Relaxed structures: HfSnSSe3

One point defect at a time was put into HfSnSSe3: Se vacancy (site 1 of 6); S-on-Se antisite (site 1 of 6). The perfect cell has 36 atoms. Its lattice was held, and the atoms relaxed.

HfSnSSe3 (P3m1), relaxed in r2SCAN+D3(BJ):
{"group": "P3m1", "cell": {"a": 3.751, "c": 24.613}, "sites": [["Hf", "1a", 0, 0, 0.004], ["Hf", "1a", 0, 0, 0.4936], ["S", "1c", "2/3", "1/3", 0.1896], ["S", "1c", "2/3", "1/3", 0.4385], ["Se", "1b", "1/3", "2/3", 0.0672], ["Se", "1b", "1/3", "2/3", 0.3126], ["Se", "1b", "1/3", "2/3", 0.5578], ["Se", "1b", "1/3", "2/3", 0.8142], ["Se", "1c", "2/3", "1/3", 0.6845], ["Se", "1c", "2/3", "1/3", 0.9406], ["Sn", "1a", 0, 0, 0.248], ["Sn", "1a", 0, 0, 0.7494]]}

HfSnSSe3 (P3m1), relaxed in rVV10:
{"group": "P3m1", "cell": {"a": 3.816, "c": 24.441}, "sites": [["Hf", "1a", 0, 0, 0.0044], ["Hf", "1a", 0, 0, 0.4932], ["S", "1c", "2/3", "1/3", 0.1873], ["S", "1c", "2/3", "1/3", 0.4376], ["Se", "1b", "1/3", "2/3", 0.0689], ["Se", "1b", "1/3", "2/3", 0.3145], ["Se", "1b", "1/3", "2/3", 0.5589], ["Se", "1b", "1/3", "2/3", 0.8166], ["Se", "1c", "2/3", "1/3", 0.6821], ["Se", "1c", "2/3", "1/3", 0.9397], ["Sn", "1a", 0, 0, 0.2477], ["Sn", "1a", 0, 0, 0.7494]]}

A neutral Se vacancy (site 1 of 6) in HfSnSSe3 (P3m1), 36-atom cell, relaxed in r2SCAN+D3(BJ):
35
Lattice="5.6267 3.2486 0 5.6267 -3.2486 0 0 0 -24.6127" pbc="T T T"
Se 1.876 -0.899 -23.129
Se 5.634 -0.896 -23.149
Se 9.37 -0.896 -23.149
Se 4.07 -2.009 -20.088
Se 5.308 1.24 -20.088
Sn 7.502 -0.26 -18.981
Sn 3.955 -0.147 -18.236
Sn 5.423 3.101 -18.236
Se 7.502 1.884 -17.148
Se 5.747 -1.246 -16.762
Se 3.631 2.002 -16.762
Se 1.876 0.944 -13.72
Se 5.628 0.95 -13.723
Se 9.377 0.95 -13.723
Hf 3.753 -0.134 -12.141
Hf 7.502 -0.131 -12.146
Hf 5.625 3.115 -12.141
S 5.628 -1.215 -10.786
S 3.75 2.033 -10.786
S 7.502 2.034 -10.785
Se 3.751 -2.129 -7.688
Se 7.502 -2.13 -7.688
Se 5.627 1.119 -7.688
Sn 5.627 -3.206 -6.099
Sn 3.751 0.042 -6.099
Sn 7.502 0.042 -6.099
S 1.876 -1.035 -4.66
S 5.627 -1.034 -4.66
S 9.378 -1.034 -4.66
Se 3.753 -1.98 -1.645
Se 7.502 -1.988 -1.646
Se 5.625 1.269 -1.645
Hf 5.627 -3.063 -0.087
Hf 3.751 0.186 -0.087
Hf 7.502 0.188 -0.096

A neutral Se vacancy (site 1 of 6) in HfSnSSe3 (P3m1), 36-atom cell, relaxed in rVV10:
35
Lattice="5.7241 3.3048 0 5.7241 -3.3048 0 0 0 -24.441" pbc="T T T"
Se 5.734 -0.938 -22.969
Se 9.53 -0.938 -22.969
Se 1.908 -0.943 -22.943
Se 4.148 -2.002 -20
Se 5.392 1.303 -20
Sn 7.632 -0.222 -18.898
Sn 4.006 -0.12 -18.083
Sn 5.535 3.184 -18.083
Se 7.632 1.914 -16.953
Se 5.868 -1.216 -16.596
Se 3.673 2.089 -16.596
Se 1.908 0.96 -13.654
Se 5.725 0.97 -13.657
Se 9.54 0.97 -13.657
Hf 7.632 -0.129 -12.057
Hf 3.819 -0.133 -12.047
Hf 5.722 3.172 -12.047
S 5.726 -1.234 -10.692
S 3.814 2.071 -10.692
S 7.632 2.071 -10.691
Se 3.816 -2.175 -7.683
Se 7.632 -2.176 -7.683
Se 5.724 1.129 -7.683
Sn 5.724 -3.27 -6.049
Sn 3.816 0.035 -6.049
Sn 7.632 0.035 -6.05
S 1.908 -1.058 -4.573
S 5.724 -1.058 -4.573
S 9.54 -1.058 -4.573
Se 7.632 -2.051 -1.677
Se 3.818 -2.042 -1.676
Se 5.722 1.263 -1.676
Hf 5.725 -3.143 -0.098
Hf 3.815 0.162 -0.098
Hf 7.632 0.166 -0.109

A neutral S-on-Se antisite (site 1 of 6) in HfSnSSe3 (P3m1), 36-atom cell, relaxed in r2SCAN+D3(BJ):
{"group": "P31m", "cell": {"a": 6.497, "c": 24.613}, "sites": [["Hf", "3c", 0, 0.3333, 0.5059], ["Hf", "3c", 0, 0.3334, 0.997], ["S", "1a", 0, 0, 0.1906], ["S", "3c", 0, 0.6667, 0.561], ["S", "3c", 0, 0.6667, 0.8106], ["Se", "1a", 0, 0, 0.4417], ["Se", "1a", 0, 0, 0.6876], ["Se", "1a", 0, 0, 0.9337], ["Se", "2b", "1/3", "2/3", 0.1846], ["Se", "2b", "1/3", "2/3", 0.4417], ["Se", "2b", "1/3", "2/3", 0.6876], ["Se", "2b", "1/3", "2/3", 0.9337], ["Se", "3c", 0, 0.6656, 0.3142], ["Se", "3c", 0, 0.667, 0.0603], ["Sn", "3c", 0, 0.3297, 0.2493], ["Sn", "3c", 0, 0.3333, 0.7522]]}

A neutral S-on-Se antisite (site 1 of 6) in HfSnSSe3 (P3m1), 36-atom cell, relaxed in rVV10:
{"group": "P31m", "cell": {"a": 6.61, "c": 24.441}, "sites": [["Hf", "3c", 0, 0.3333, 0.5062], ["Hf", "3c", 0, 0.3334, 0.9967], ["S", "1a", 0, 0, 0.1885], ["S", "3c", 0, 0.6666, 0.5618], ["S", "3c", 0, 0.6667, 0.8131], ["Se", "1a", 0, 0, 0.4405], ["Se", "1a", 0, 0, 0.6857], ["Se", "1a", 0, 0, 0.9321], ["Se", "2b", "1/3", "2/3", 0.1821], ["Se", "2b", "1/3", "2/3", 0.4405], ["Se", "2b", "1/3", "2/3", 0.6857], ["Se", "2b", "1/3", "2/3", 0.9321], ["Se", "3c", 0, 0.6657, 0.3164], ["Se", "3c", 0, 0.667, 0.0614], ["Sn", "3c", 0, 0.3294, 0.2492], ["Sn", "3c", 0, 0.3333, 0.7526]]}
